Relaxed structures: InSb

The amount of Hg in strained InSb was varied, by putting it in place of one In atom in cells of 32, 16 and 8 atoms. In each cell the atoms and the lattice normal to the strained plane relaxed.

InSb (I-4m2), under -1% of biaxial strain in the (001) plane, relaxed in PBEsol (VASP):
{"group": "I-4m2", "cell": {"a": 5.75, "c": 3.192}, "sites": [["In", "2d", 0, 0.5, 0.75], ["Sb", "2a", 0, 0, 0]]}

InSb (I-4m2), under -1% of biaxial strain in the (001) plane, relaxed in PBEsol+D3(BJ) (GPAW):
{"group": "I-4m2", "cell": {"a": 5.75, "c": 3.097}, "sites": [["In", "2d", 0, 0.5, 0.75], ["Sb", "2a", 0, 0, 0]]}

InSb (I-4m2), under -1% of biaxial strain in the (001) plane, relaxed in SCAN (VASP):
{"group": "I-4m2", "cell": {"a": 5.75, "c": 3.21}, "sites": [["In", "2d", 0, 0.5, 0.75], ["Sb", "2a", 0, 0, 0]]}

Hg substituting for In in InSb (I-4m2), under -1% of biaxial strain in the (001) plane, 6.25% Hg, relaxed in PBEsol (VASP):
{"group": "I-4m2", "cell": {"a": 11.5, "c": 12.808}, "sites": [["Hg", "2a", 0, 0, 0], ["In", "2b", 0, 0, 0.5], ["In", "2c", 0, 0.5, 0.25], ["In", "2d", 0, 0.5, 0.75], ["In", "4e", 0, 0, 0.2445], ["In", "4f", 0, 0.5, 0.0024], ["In", "16j", 0.2496, 0.2502, 0.1248], ["Sb", "8i", 0, 0.2488, 0.0606], ["Sb", "8i", 0, 0.2488, 0.3119], ["Sb", "8i", 0, 0.2502, 0.5626], ["Sb", "8i", 0, 0.2508, 0.8121]]}

Hg substituting for In in InSb (I-4m2), under -1% of biaxial strain in the (001) plane, 12.5% Hg, relaxed in PBEsol (VASP):
{"group": "I-42m", "cell": {"a": 8.132, "c": 12.73}, "sites": [["Hg", "2b", 0, 0, 0.5], ["In", "2a", 0, 0, 0], ["In", "4e", 0, 0, 0.2557], ["In", "8h", 0, 0.5, 0.1248], ["Sb", "8i", 0.2487, 0.2487, 0.8114], ["Sb", "8i", 0.2493, 0.2493, 0.5603]]}

Hg substituting for In in InSb (I-4m2), under -1% of biaxial strain in the (001) plane, 25% Hg, relaxed in PBEsol (VASP):
{"group": "I-42m", "cell": {"a": 8.132, "c": 6.322}, "sites": [["Hg", "2a", 0, 0, 0], ["In", "2b", 0, 0, 0.5], ["In", "4d", 0, 0.5, 0.25], ["Sb", "8i", 0.2486, 0.2486, 0.1176]]}

Hg substituting for In in InSb (I-4m2), under -1% of biaxial strain in the (001) plane, 25% Hg, relaxed in PBEsol+D3(BJ) (GPAW):
{"group": "I-42m", "cell": {"a": 8.132, "c": 6.142}, "sites": [["Hg", "2a", 0, 0, 0], ["In", "2b", 0, 0, 0.5], ["In", "4d", 0, 0.5, 0.25], ["Sb", "8i", 0.2495, 0.2495, 0.1195]]}

Hg substituting for In in InSb (I-4m2), under -1% of biaxial strain in the (001) plane, 25% Hg, relaxed in SCAN (VASP):
{"group": "I-42m", "cell": {"a": 8.132, "c": 6.413}, "sites": [["Hg", "2b", 0, 0, 0.5], ["In", "2a", 0, 0, 0], ["In", "4d", 0, 0.5, 0.25], ["Sb", "8i", 0.2481, 0.2481, 0.6158]]}
